Relaxed structures: Y2TaNbO8

A uniaxial stress strained Y2TaNbO8 along [100]. Positive strain is tensile. Indices refer to the conventional cell of the ordered crystal (C2). The atoms and the rest of the lattice relaxed, so that the only stress is the imposed one.

Y2TaNbO8 (C2), -2.4% uniaxial strain along [100], relaxed in PBEsol (VASP):
{"group": "C2", "cell": {"a": 6.792, "b": 10.952, "c": 5.02, "beta": 129.68}, "sites": [["Nb", "2a", 0, 0.4002, 0], ["O", "4c", 0.1539, 0.29, 0.9051], ["O", "4c", 0.1546, 0.7108, 0.4058], ["O", "4c", 0.2408, 0.4691, 0.4652], ["O", "4c", 0.2474, 0.5315, 0.9693], ["Ta", "2b", 0, 0.5974, 0.5], ["Y", "2a", 0, 0.8683, 0], ["Y", "2b", 0, 0.1314, 0.5]]}

Y2TaNbO8 (C2), -1.2% uniaxial strain along [100], relaxed in PBEsol (VASP):
{"group": "C2", "cell": {"a": 6.876, "b": 10.927, "c": 5.032, "beta": 130.23}, "sites": [["Nb", "2a", 0, 0.3984, 0], ["O", "4c", 0.1559, 0.2899, 0.9073], ["O", "4c", 0.1564, 0.7109, 0.4082], ["O", "4c", 0.2404, 0.4693, 0.4633], ["O", "4c", 0.2477, 0.5313, 0.968], ["Ta", "2b", 0, 0.599, 0.5], ["Y", "2a", 0, 0.8687, 0], ["Y", "2b", 0, 0.1311, 0.5]]}

Y2TaNbO8 (C2), +1.2% uniaxial strain along [100], relaxed in PBEsol (VASP):
{"group": "C2", "cell": {"a": 7.043, "b": 10.877, "c": 5.064, "beta": 131.4}, "sites": [["Nb", "2a", 0, 0.3941, 0], ["O", "4c", 0.1595, 0.2893, 0.9111], ["O", "4c", 0.1596, 0.7115, 0.4124], ["O", "4c", 0.2402, 0.4697, 0.4577], ["O", "4c", 0.2488, 0.531, 0.9635], ["Ta", "2b", 0, 0.6029, 0.5], ["Y", "2a", 0, 0.8697, 0], ["Y", "2b", 0, 0.1302, 0.5]]}

Y2TaNbO8 (C2), +2.4% uniaxial strain along [100], relaxed in PBEsol (VASP):
{"group": "C2", "cell": {"a": 7.126, "b": 10.856, "c": 5.084, "beta": 132.07}, "sites": [["Nb", "2a", 0, 0.3912, 0], ["O", "4c", 0.1616, 0.2888, 0.9129], ["O", "4c", 0.1616, 0.7121, 0.4149], ["O", "4c", 0.2406, 0.4698, 0.4533], ["O", "4c", 0.2498, 0.5309, 0.9599], ["Ta", "2b", 0, 0.6056, 0.5], ["Y", "2a", 0, 0.8704, 0], ["Y", "2b", 0, 0.1295, 0.5]]}

Y2TaNbO8 (C2), +2.4% uniaxial strain along [100], other dimensions held, relaxed in PBEsol (VASP):
{"group": "C2", "cell": {"a": 7.126, "b": 10.9, "c": 5.099, "beta": 131.47}, "sites": [["Nb", "2a", 0, 0.3932, 0], ["O", "4c", 0.1584, 0.7109, 0.4108], ["O", "4c", 0.1584, 0.2899, 0.9095], ["O", "4c", 0.2401, 0.4692, 0.4538], ["O", "4c", 0.2491, 0.5315, 0.9599], ["Ta", "2b", 0, 0.6038, 0.5], ["Y", "2a", 0, 0.8699, 0], ["Y", "2b", 0, 0.1299, 0.5]]}
